Relaxed structures: InGa6P5As2

One point defect at a time was put into InGa6P5As2: P vacancy (site 1 of 5); Ga vacancy (site 1 of 6). The perfect cell has 42 atoms. Its lattice was held, and the atoms relaxed.

InGa6P5As2 (R3m), relaxed in r2SCAN+D3(BJ):
{"group": "R3m", "cell": {"a": 3.918, "c": 67.571}, "sites": [["As", "3a", 0, 0, 0.4606], ["As", "3a", 0, 0, 0.8952], ["Ga", "3a", 0, 0, 0.287], ["Ga", "3a", 0, 0, 0.4248], ["Ga", "3a", 0, 0, 0.5744], ["Ga", "3a", 0, 0, 0.7123], ["Ga", "3a", 0, 0, 0.8591], ["Ga", "3a", 0, 0, 0.9996], ["In", "3a", 0, 0, 0.1439], ["P", "3a", 0, 0, 0.0344], ["P", "3a", 0, 0, 0.1814], ["P", "3a", 0, 0, 0.3218], ["P", "3a", 0, 0, 0.6092], ["P", "3a", 0, 0, 0.7471]]}

A neutral P vacancy (site 1 of 5) in InGa6P5As2 (R3m), 42-atom cell, spin-polarized, relaxed in r2SCAN:
41
Lattice="-5.9054 -3.4095 0 0 -6.8189 0 1.9685 1.1365 22.6256" pbc="T T T"
Ga -4.074 -6.879 0.032
Ga -2.089 -3.498 0.032
P -4.145 -2.393 0.611
P -2.085 -5.773 0.739
P -0.137 -2.329 0.739
Ga -4.071 -2.351 3.021
Ga -2.041 -5.75 3.103
Ga -0.095 -2.302 3.103
P -2.085 -1.204 3.845
P -4.017 -4.598 3.856
P -0.085 -4.59 3.856
Ga -3.99 -4.572 6.227
Ga -0.049 -4.579 6.227
Ga -2.037 -1.176 6.22
As -3.987 -6.844 7.098
As -2.015 -3.441 7.098
As -0.056 -0.032 7.09
Ga -3.945 -6.824 9.562
Ga -1.977 -3.414 9.562
Ga -0.008 -0.005 9.561
P -1.973 -5.685 10.335
P -3.935 -2.272 10.34
P -0.004 -2.276 10.335
In -1.917 -5.662 12.896
In -3.864 -2.231 12.91
In 0.044 -2.238 12.896
As -3.885 -4.511 14.024
As 0.056 -4.518 14.024
As -1.89 -1.091 14.076
Ga -3.849 -4.452 16.469
Ga 0.125 -4.517 16.469
Ga -1.788 -1.033 16.541
P -3.82 -6.757 17.187
P -1.857 -3.339 17.187
P 0.182 0.105 17.411
Ga -3.853 -6.653 19.518
Ga -1.783 -3.42 19.518
Ga 0.328 0.189 19.909
P -1.884 -5.636 20.321
P 0.083 -2.224 20.321
Ga 1.703 0.983 22.296

A neutral P vacancy (site 1 of 5) in InGa6P5As2 (R3m), 42-atom cell, spin-polarized, relaxed in PBEsol:
41
Lattice="-5.8906 -3.4009 0 0 -6.8018 0 1.9635 1.1336 22.5653" pbc="T T T"
Ga -4.049 -6.854 0.024
Ga -2.069 -3.48 0.024
P -4.117 -2.377 0.604
P -2.053 -5.753 0.718
P -0.119 -2.302 0.718
Ga -4.045 -2.336 3.002
Ga -2.017 -5.729 3.079
Ga -0.079 -2.283 3.079
P -3.989 -4.579 3.832
P -0.07 -4.566 3.832
P -2.067 -1.193 3.823
Ga -3.97 -4.557 6.198
Ga -0.041 -4.561 6.198
Ga -2.024 -1.168 6.192
As -3.97 -6.823 7.075
As -2.003 -3.428 7.075
As -0.049 -0.028 7.064
Ga -3.935 -6.808 9.535
Ga -1.973 -3.405 9.535
Ga -0.007 -0.004 9.532
P -1.969 -5.671 10.306
P -3.928 -2.268 10.314
P -0.005 -2.27 10.306
In -1.924 -5.654 12.853
In -3.872 -2.235 12.873
In 0.032 -2.241 12.853
As -3.89 -4.512 14.002
As 0.038 -4.514 14.002
As -1.901 -1.098 14.041
Ga -3.858 -4.455 16.457
Ga 0.103 -4.515 16.457
Ga -1.803 -1.041 16.51
P -3.826 -6.758 17.165
P -1.875 -3.336 17.165
P 0.158 0.091 17.384
Ga -3.825 -6.727 19.51
Ga -1.847 -3.35 19.51
Ga 0.323 0.186 19.865
P -1.891 -5.606 20.258
P 0.09 -2.236 20.258
Ga 1.738 1.003 22.202

A neutral P vacancy (site 1 of 5) in InGa6P5As2 (R3m), 42-atom cell, spin-polarized, relaxed in r2SCAN+D3(BJ):
41
Lattice="-5.8776 -3.3934 0 0 -6.7869 0 1.9592 1.1311 22.5237" pbc="T T T"
Ga -4.051 -6.845 0.03
Ga -2.076 -3.479 0.03
P -4.124 -2.381 0.604
P -2.067 -5.745 0.729
P -0.131 -2.31 0.729
Ga -4.051 -2.339 3.003
Ga -2.027 -5.722 3.085
Ga -0.091 -2.288 3.085
P -3.994 -4.575 3.835
P -0.081 -4.565 3.835
P -2.074 -1.198 3.823
Ga -3.969 -4.55 6.196
Ga -0.047 -4.556 6.196
Ga -2.026 -1.17 6.189
As -3.968 -6.811 7.065
As -2.005 -3.424 7.065
As -0.055 -0.032 7.056
Ga -3.927 -6.792 9.518
Ga -1.968 -3.398 9.518
Ga -0.008 -0.005 9.517
P -1.964 -5.659 10.287
P -3.918 -2.262 10.294
P -0.005 -2.265 10.287
In -1.91 -5.637 12.835
In 0.041 -2.229 12.835
In -3.847 -2.221 12.853
As -3.869 -4.492 13.968
As 0.053 -4.498 13.968
As -1.883 -1.087 14.019
Ga 0.12 -4.496 16.402
Ga -3.833 -4.435 16.402
Ga -1.783 -1.029 16.472
P -3.805 -6.73 17.118
P -1.853 -3.323 17.118
P 0.179 0.103 17.337
Ga -3.834 -6.655 19.445
Ga -1.803 -3.387 19.445
Ga 0.332 0.192 19.817
P -1.876 -5.609 20.226
P 0.082 -2.213 20.226
Ga 1.706 0.985 22.18

A neutral Ga vacancy (site 1 of 6) in InGa6P5As2 (R3m), 42-atom cell, spin-polarized, relaxed in r2SCAN:
41
Lattice="-5.9054 -3.4095 0 0 -6.8189 0 1.9685 1.1365 22.6256" pbc="T T T"
Ga -3.938 -6.796 0.035
Ga -1.949 -3.422 0.035
P -1.965 -5.683 0.729
P 0.001 -2.27 0.729
P -3.891 -2.246 0.743
Ga -1.963 -5.689 3.066
Ga -3.952 -2.282 3.081
Ga -0.003 -2.265 3.066
P -3.942 -4.549 3.865
P -0.005 -4.548 3.865
P -1.97 -1.137 3.864
Ga -3.942 -4.55 6.217
Ga -0.006 -4.548 6.217
Ga -1.974 -1.14 6.217
As -3.942 -6.823 7.088
As -1.974 -3.412 7.088
As -0.005 -0.003 7.087
Ga -3.941 -6.822 9.536
Ga -1.973 -3.411 9.536
Ga -0.003 -0.002 9.537
P -1.972 -5.684 10.307
P -3.941 -2.275 10.313
P -0.004 -2.275 10.307
In -1.97 -5.683 12.852
In -3.938 -2.274 12.861
In -0.001 -2.274 12.852
As -3.939 -4.55 14.017
As -0.005 -4.546 14.017
As -1.966 -1.135 14.017
Ga -3.937 -4.547 16.487
Ga -0.001 -4.545 16.487
Ga -1.966 -1.135 16.487
P -3.936 -6.827 17.22
P -1.975 -3.405 17.22
P 0.008 0.005 17.222
Ga -3.935 -6.865 19.627
Ga -2.007 -3.384 19.627
Ga 0.045 0.026 19.631
P -1.967 -5.681 20.293
P 0.002 -2.272 20.293
P -3.933 -2.271 20.456

A neutral Ga vacancy (site 1 of 6) in InGa6P5As2 (R3m), 42-atom cell, spin-polarized, relaxed in PBEsol (doubtful):
41
Lattice="-5.8906 -3.4009 0 0 -6.8018 0 1.9635 1.1336 22.5653" pbc="T T T"
Ga -3.926 -6.803 0.072
Ga -1.964 -3.4 0.072
P -1.862 -5.725 0.676
P -4.029 -2.326 0.678
P 0.001 -2.15 0.676
Ga -1.946 -5.677 3.02
Ga -3.943 -2.276 3.023
Ga 0.001 -2.248 3.02
P -3.923 -4.537 3.822
P 0 -4.53 3.822
P -1.966 -1.135 3.822
Ga -3.922 -4.537 6.174
Ga 0 -4.529 6.174
Ga -1.967 -1.136 6.174
As 0.001 0 7.047
As -3.926 -6.802 7.058
As -1.964 -3.4 7.058
Ga -3.927 -6.803 9.508
Ga -1.964 -3.4 9.508
Ga 0.001 0.001 9.501
P -1.963 -5.669 10.278
P -3.928 -2.268 10.285
P 0 -2.266 10.278
In -1.963 -5.668 12.817
In -3.927 -2.267 12.828
In 0 -2.267 12.817
As -3.927 -4.539 13.995
As -0.004 -4.532 13.995
As -1.959 -1.131 13.995
Ga -3.927 -4.538 16.467
Ga -0.003 -4.533 16.467
Ga -1.962 -1.133 16.467
P -3.928 -6.814 17.205
P -1.975 -3.395 17.205
P 0.01 0.006 17.203
Ga -3.929 -6.862 19.61
Ga -2.017 -3.372 19.61
Ga 0.051 0.029 19.61
P -1.965 -5.669 20.263
P -0.001 -2.268 20.263
P -3.929 -2.268 20.508

A neutral Ga vacancy (site 1 of 6) in InGa6P5As2 (R3m), 42-atom cell, spin-polarized, relaxed in r2SCAN+D3(BJ):
41
Lattice="-5.8776 -3.3934 0 0 -6.7869 0 1.9592 1.1311 22.5237" pbc="T T T"
Ga -3.919 -6.771 0.043
Ga -1.946 -3.402 0.043
P -1.933 -5.67 0.711
P -3.909 -2.257 0.72
P 0.001 -2.233 0.711
Ga -1.95 -5.664 3.042
Ga -0.003 -2.25 3.042
Ga -3.936 -2.273 3.052
P -3.92 -4.529 3.839
P -0.004 -4.524 3.839
P -1.963 -1.133 3.837
Ga -3.921 -4.528 6.182
Ga -0.005 -4.525 6.182
Ga -1.965 -1.135 6.181
As -0.004 -0.002 7.049
As -3.922 -6.79 7.053
As -1.964 -3.395 7.053
Ga -3.921 -6.79 9.491
Ga -1.963 -3.395 9.491
Ga -0.003 -0.001 9.489
P -1.962 -5.658 10.259
P -3.922 -2.264 10.265
P -0.003 -2.264 10.259
In -1.96 -5.656 12.792
In -3.919 -2.263 12.802
In -0.001 -2.263 12.792
As -3.92 -4.529 13.962
As -0.005 -4.524 13.962
As -1.957 -1.13 13.962
Ga -3.918 -4.527 16.422
Ga -0.002 -4.523 16.422
Ga -1.955 -1.129 16.422
P -3.917 -6.797 17.152
P -1.968 -3.387 17.152
P 0.01 0.006 17.154
Ga -3.916 -6.834 19.55
Ga -1.998 -3.368 19.55
Ga 0.046 0.026 19.554
P -1.957 -5.654 20.207
P 0.003 -2.262 20.207
P -3.914 -2.26 20.393
